Relaxed structures: Y2Sc3InN6

In Y2Sc3InN6, one N atom in 18 (site 1 of 3) was replaced by C or As. All runs used one cell of 36 atoms, in which the atoms and the lattice relaxed.

Y2Sc3InN6 (C2), relaxed in r2SCAN:
{"group": "C2", "cell": {"a": 5.727, "b": 9.893, "c": 5.708, "beta": 109.31}, "sites": [["In", "2a", 0, 0.3368, 0], ["N", "4c", 0.2291, 0.6658, 0.7462], ["N", "4c", 0.2398, 0.8331, 0.2595], ["N", "4c", 0.2412, 0.5006, 0.2542], ["Sc", "2a", 0, 0.6661, 0], ["Sc", "2b", 0, 0.5016, 0.5], ["Sc", "2b", 0, 0.8299, 0.5], ["Y", "2a", 0, 0.9989, 0], ["Y", "2b", 0, 0.168, 0.5]]}

Y2Sc3InN6 (C2), relaxed in PBEsol:
{"group": "C2", "cell": {"a": 5.692, "b": 9.826, "c": 5.673, "beta": 109.34}, "sites": [["In", "2a", 0, 0.3364, 0], ["N", "4c", 0.2282, 0.6647, 0.7453], ["N", "4c", 0.2382, 0.8329, 0.2605], ["N", "4c", 0.2423, 0.5012, 0.2547], ["Sc", "2a", 0, 0.6661, 0], ["Sc", "2b", 0, 0.502, 0.5], ["Sc", "2b", 0, 0.8306, 0.5], ["Y", "2a", 0, 0.9992, 0], ["Y", "2b", 0, 0.1681, 0.5]]}

Y2Sc3InN6 (C2), relaxed in r2SCAN+D3(BJ):
{"group": "C2", "cell": {"a": 5.706, "b": 9.856, "c": 5.687, "beta": 109.32}, "sites": [["In", "2a", 0, 0.3365, 0], ["N", "4c", 0.2291, 0.6658, 0.7463], ["N", "4c", 0.2398, 0.8331, 0.2594], ["N", "4c", 0.2413, 0.5005, 0.2544], ["Sc", "2a", 0, 0.6662, 0], ["Sc", "2b", 0, 0.5014, 0.5], ["Sc", "2b", 0, 0.8302, 0.5], ["Y", "2a", 0, 0.999, 0], ["Y", "2b", 0, 0.1679, 0.5]]}

Y2Sc3InN6 (C2), relaxed in HSE06:
{"group": "C2", "cell": {"a": 5.709, "b": 9.866, "c": 5.691, "beta": 109.29}, "sites": [["In", "2a", 0, 0.3367, 0], ["N", "4c", 0.2296, 0.666, 0.7465], ["N", "4c", 0.2402, 0.8331, 0.2594], ["N", "4c", 0.2412, 0.5004, 0.2541], ["Sc", "2a", 0, 0.6661, 0], ["Sc", "2b", 0, 0.5012, 0.5], ["Sc", "2b", 0, 0.8299, 0.5], ["Y", "2a", 0, 0.999, 0], ["Y", "2b", 0, 0.1679, 0.5]]}

C substituting for N (site 1 of 3) in Y2Sc3InN6 (C2), 1 in 18, relaxed in r2SCAN:
36
Lattice="-0.9799 -4.9661 -5.4052 -0.9725 4.9519 -5.3936 7.6353 -0.0006 -5.3686" pbc="T T T"
N 2.901 -1.671 -12.177
N 5.75 -0.002 -12.135
Y 3.778 -0.02 -10.771
Sc 0.93 1.646 -10.775
Sc 6.65 1.622 -10.78
In 0.87 -1.618 -10.746
N 2.028 -3.35 -9.409
N 4.673 -1.668 -9.38
N 1.848 0.02 -9.413
N -0.881 1.644 -9.435
N 4.85 1.627 -9.4
Sc 2.836 -4.947 -8.085
Y -0.004 -3.321 -8.088
Y 5.712 -3.3 -8.08
Sc 2.852 -1.694 -8.077
Sc -0.014 0.017 -8.087
Sc 5.71 0.012 -8.085
Y 2.836 1.661 -8.073
Sc -0.032 3.256 -8.094
Sc 5.685 3.274 -8.067
N 0.986 -4.953 -6.783
N 3.691 -3.32 -6.758
N 1.022 -1.664 -6.79
N 6.741 -1.656 -6.785
N 0.816 1.615 -6.789
N 3.864 -0.001 -6.75
N 6.578 1.636 -6.749
In -0.971 -1.621 -5.408
In 4.768 -1.625 -5.381
Y 1.896 -0.015 -5.388
Y 7.605 0.017 -5.388
Sc 4.744 1.649 -5.362
N 2.776 -1.66 -3.991
N -0.071 -0.007 -4.024
N 5.669 0.001 -4.003
C -0.063 3.296 -4.012

C substituting for N (site 1 of 3) in Y2Sc3InN6 (C2), 1 in 18, relaxed in PBEsol:
36
Lattice="-0.9714 -4.9311 -5.3696 -0.9642 4.9176 -5.3586 7.5898 -0.0004 -5.3371" pbc="T T T"
N 2.901 -1.66 -12.106
N 5.714 0.006 -12.062
In 0.863 -1.611 -10.674
Y 3.759 -0.016 -10.704
Sc 0.927 1.633 -10.708
Sc 6.613 1.609 -10.714
N 1.845 0.026 -9.35
N -0.868 1.622 -9.369
N 2.023 -3.336 -9.346
N 4.637 -1.657 -9.316
N 4.828 1.605 -9.337
Sc 2.82 -4.91 -8.031
Y -0.003 -3.296 -8.035
Y 5.68 -3.277 -8.03
Sc 2.836 -1.675 -8.028
Sc -0.011 0.021 -8.037
Sc 5.677 0.015 -8.036
Y 2.822 1.651 -8.022
Sc -0.027 3.24 -8.041
Sc 5.654 3.257 -8.016
N 1.029 -1.653 -6.752
N 0.98 -4.911 -6.74
N 3.667 -3.307 -6.719
N 6.714 -1.645 -6.75
N 3.838 0.006 -6.71
N 0.811 1.596 -6.747
N 6.538 1.617 -6.714
In -0.963 -1.613 -5.373
Y 1.886 -0.012 -5.354
Y 7.56 0.018 -5.355
In 4.741 -1.617 -5.348
Sc 4.717 1.638 -5.329
N 2.75 -1.648 -3.958
N -0.064 0.001 -3.996
N 5.641 0.009 -3.979
C -0.071 3.273 -3.981

C substituting for N (site 1 of 3) in Y2Sc3InN6 (C2), 1 in 18, relaxed in r2SCAN+D3(BJ):
36
Lattice="-0.9753 -4.9465 -5.3844 -0.968 4.9326 -5.3729 7.608 -0.0006 -5.3494" pbc="T T T"
N 2.892 -1.664 -12.13
N 5.73 -0.004 -12.091
In 0.871 -1.615 -10.707
Y 3.766 -0.018 -10.731
Sc 0.927 1.64 -10.735
Sc 6.627 1.617 -10.739
N 2.021 -3.336 -9.375
N 1.843 0.018 -9.377
N -0.876 1.637 -9.399
N 4.834 1.62 -9.366
N 4.658 -1.661 -9.345
Sc 2.826 -4.929 -8.054
Y -0.004 -3.308 -8.057
Sc -0.013 0.017 -8.057
Sc 5.69 0.011 -8.055
Sc -0.03 3.247 -8.062
Y 5.693 -3.288 -8.05
Sc 2.842 -1.683 -8.048
Y 2.827 1.654 -8.043
Sc 5.665 3.264 -8.037
N 0.984 -4.935 -6.758
N 1.019 -1.658 -6.763
N 6.718 -1.65 -6.76
N 0.815 1.611 -6.761
N 3.678 -3.307 -6.732
N 3.851 -0.002 -6.726
N 6.555 1.631 -6.724
In -0.967 -1.617 -5.387
In 4.751 -1.622 -5.361
Y 1.889 -0.012 -5.367
Y 7.578 0.017 -5.367
Sc 4.729 1.644 -5.343
N 2.767 -1.653 -3.975
N -0.07 -0.008 -4.007
N 5.648 0.001 -3.989
C -0.063 3.283 -3.996

C substituting for N (site 1 of 3) in Y2Sc3InN6 (C2), 1 in 18, relaxed in HSE06:
36
Lattice="-0.9809 -4.959 -5.3975 -0.9664 4.9258 -5.3696 7.611 -0.0039 -5.3521" pbc="T T T"
N 5.727 -0.019 -12.096
In 0.882 -1.635 -10.723
Y 3.766 -0.03 -10.738
Sc 0.925 1.626 -10.74
Sc 6.627 1.6 -10.749
N 2.015 -3.348 -9.393
N 4.658 -1.676 -9.357
N 1.841 0 -9.385
N -0.882 1.622 -9.406
N 4.829 1.613 -9.369
Sc 2.825 -4.947 -8.069
Y -0.001 -3.323 -8.073
Y 5.692 -3.298 -8.059
Sc 2.842 -1.697 -8.056
Sc -0.014 0.008 -8.059
Sc 5.692 0 -8.064
Sc -0.033 3.23 -8.065
Y 2.827 1.642 -8.049
Sc 5.66 3.258 -8.033
N 0.969 -4.943 -6.77
N 1.016 -1.674 -6.768
N 6.715 -1.654 -6.766
N 0.819 1.601 -6.762
N 3.675 -3.318 -6.743
N 3.855 -0.012 -6.727
N 6.57 1.626 -6.729
N 3.863 3.279 -6.748
In -0.97 -1.623 -5.394
In 4.751 -1.628 -5.366
Y 1.888 -0.022 -5.374
Y 7.577 0.013 -5.371
Sc 4.729 1.638 -5.34
N 2.767 -1.658 -3.979
N -0.07 -0.012 -4.011
N 5.652 -0.003 -3.99
C -0.051 3.277 -3.998

As substituting for N (site 1 of 3) in Y2Sc3InN6 (C2), 1 in 18, relaxed in r2SCAN:
36
Lattice="-0.994 -4.9999 -5.4413 -1.0142 5.066 -5.4983 7.6931 0.0155 -5.4096" pbc="T T T"
N 2.878 -1.628 -12.28
N 5.734 0.075 -12.252
In 1.018 -1.497 -11.031
Y 3.774 0.056 -10.868
Sc 6.624 1.514 -10.914
Sc 0.92 1.775 -10.896
Sc 3.757 -3.311 -10.815
N -0.922 1.758 -9.553
N 2.051 -3.378 -9.452
N 4.673 -1.64 -9.46
N 1.847 0.115 -9.536
N 4.852 1.685 -9.499
N 1.795 3.403 -9.522
Sc 2.863 -4.96 -8.185
Sc 5.707 0.014 -8.171
Sc 0.011 0.207 -8.169
Y 2.831 1.722 -8.187
Sc -0.082 3.359 -8.208
Y 0.077 -3.414 -8.076
Y 5.743 -3.307 -8.133
Sc 2.866 -1.685 -8.126
Sc 5.616 3.303 -8.049
N 6.733 -1.578 -6.913
N 0.816 1.673 -6.902
N 1 5.055 -6.91
N 3.736 -3.33 -6.795
N 1.05 -1.689 -6.804
N 3.85 0.038 -6.831
N 6.564 1.739 -6.803
In -0.983 -1.616 -5.468
Y 7.557 0.136 -5.509
In 4.798 -1.615 -5.435
Y 1.902 0.014 -5.443
N -0.1 0.003 -4.096
N 5.675 0.05 -4.067
As -0.044 3.364 -4.136

As substituting for N (site 1 of 3) in Y2Sc3InN6 (C2), 1 in 18, relaxed in PBEsol:
36
Lattice="-0.9847 -4.9644 -5.4048 -1.0041 5.0259 -5.4578 7.648 0.0139 -5.3768" pbc="T T T"
N 2.879 -1.621 -12.203
N 5.699 0.073 -12.182
In 1.03 -1.506 -10.95
Y 3.757 0.054 -10.796
Sc 6.588 1.501 -10.848
Sc 0.918 1.75 -10.821
Sc 3.74 -3.287 -10.749
N 1.847 0.113 -9.465
N -0.908 1.729 -9.483
N 2.043 -3.361 -9.389
N 4.639 -1.634 -9.397
N 4.832 1.664 -9.436
N 1.778 3.373 -9.446
Sc 2.849 -4.925 -8.124
Y 5.71 -3.281 -8.082
Sc 2.849 -1.667 -8.076
Sc 5.68 0.024 -8.115
Sc 0.013 0.2 -8.108
Y 2.818 1.707 -8.129
Sc -0.072 3.335 -8.144
Y 0.078 -3.393 -8.02
Sc 5.581 3.293 -8.006
N 6.707 -1.57 -6.875
N 0.997 5.018 -6.855
N 3.711 -3.319 -6.756
N 1.054 -1.678 -6.766
N 3.825 0.043 -6.789
N 0.815 1.656 -6.849
N 6.52 1.712 -6.772
Y 7.514 0.14 -5.473
In -0.975 -1.607 -5.43
In 4.772 -1.609 -5.4
Y 1.894 0.013 -5.404
N -0.093 0.011 -4.064
As -0.046 3.336 -4.104
N 5.65 0.05 -4.035

As substituting for N (site 1 of 3) in Y2Sc3InN6 (C2), 1 in 18, relaxed in r2SCAN+D3(BJ):
36
Lattice="-0.9901 -4.9804 -5.4224 -1.0056 5.0366 -5.4712 7.6663 0.0145 -5.3907" pbc="T T T"
N 2.872 -1.628 -12.232
N 5.718 0.066 -12.207
In 1.023 -1.513 -10.978
Sc 6.6 1.52 -10.885
Sc 0.919 1.752 -10.852
Sc 3.747 -3.302 -10.784
Y 3.766 0.05 -10.827
N 1.848 0.099 -9.49
N -0.915 1.742 -9.517
N 4.836 1.675 -9.465
N 1.792 3.38 -9.478
N 2.042 -3.362 -9.423
N 4.662 -1.637 -9.427
Sc 2.853 -4.942 -8.151
Y 2.825 1.708 -8.153
Sc -0.075 3.336 -8.173
Y 5.723 -3.295 -8.109
Sc 2.855 -1.675 -8.101
Sc 5.694 0.017 -8.142
Sc 0.018 0.188 -8.126
Y 0.075 -3.407 -8.046
Sc 5.595 3.295 -8.026
N 6.717 -1.587 -6.877
N 0.817 1.663 -6.867
N 1.006 5.026 -6.869
N 3.72 -3.319 -6.772
N 1.042 -1.678 -6.783
N 3.842 0.034 -6.803
N 6.538 1.725 -6.782
Y 7.535 0.138 -5.489
In -0.979 -1.61 -5.445
In 4.783 -1.614 -5.415
Y 1.896 0.013 -5.418
N -0.095 -0.002 -4.071
As -0.042 3.346 -4.112
N 5.658 0.042 -4.046

As substituting for N (site 1 of 3) in Y2Sc3InN6 (C2), 1 in 18, relaxed in HSE06:
36
Lattice="-0.9925 -4.9867 -5.4266 -1.0125 5.0519 -5.4828 7.6677 0.0152 -5.3923" pbc="T T T"
N 2.863 -1.624 -12.243
N 5.713 0.072 -12.214
In 1.012 -1.488 -11.001
Sc 6.597 1.515 -10.889
Sc 0.914 1.77 -10.866
Sc 3.742 -3.304 -10.786
Y 3.759 0.057 -10.835
N 1.839 0.114 -9.51
N 4.832 1.68 -9.471
N -0.925 1.755 -9.53
N 1.788 3.394 -9.493
N 2.042 -3.369 -9.426
N 4.658 -1.635 -9.431
Y 2.82 1.716 -8.164
Sc -0.086 3.35 -8.189
Y 0.077 -3.406 -8.055
Y 5.722 -3.298 -8.111
Sc 2.856 -1.682 -8.103
Sc 5.688 0.012 -8.15
Sc 0.012 0.202 -8.143
Sc 5.595 3.296 -8.024
N 6.709 -1.58 -6.885
N 0.812 1.666 -6.882
N 0.996 5.042 -6.89
N 3.724 -3.318 -6.772
N 1.042 -1.683 -6.785
N 3.838 0.037 -6.809
N 6.544 1.737 -6.777
In -0.98 -1.612 -5.453
Y 7.532 0.137 -5.492
In 4.784 -1.611 -5.42
Y 1.895 0.015 -5.427
N -0.1 -0.002 -4.081
N 5.657 0.045 -4.051
As -0.044 3.354 -4.124
Sc 3.843 0.036 -2.738
